Relaxed structures: SrGeTeO6

In SrGeTeO6, every O atom was replaced by S or Se. Each began in the structure of SrGeTeO6, and the atoms and the lattice relaxed within its symmetry.

SrGeTeO6 (P312), relaxed in PBE (VASP):
{"group": "P312", "cell": {"a": 5.15, "c": 5.493}, "sites": [["Ge", "1b", 0, 0, 0.5], ["O", "6l", 0.3296, 0.0455, 0.3005], ["Sr", "1c", "1/3", "2/3", 0], ["Te", "1f", "2/3", "1/3", 0.5]]}

SrGeTeSe6 (P312), unstable to distortion according to a learned potential, relaxed in PBE (VASP):
{"group": "P312", "cell": {"a": 6.709, "c": 6.89}, "sites": [["Ge", "1b", 0, 0, 0.5], ["Se", "6l", 0.3135, 0.0405, 0.2672], ["Sr", "1c", "1/3", "2/3", 0], ["Te", "1f", "2/3", "1/3", 0.5]]}
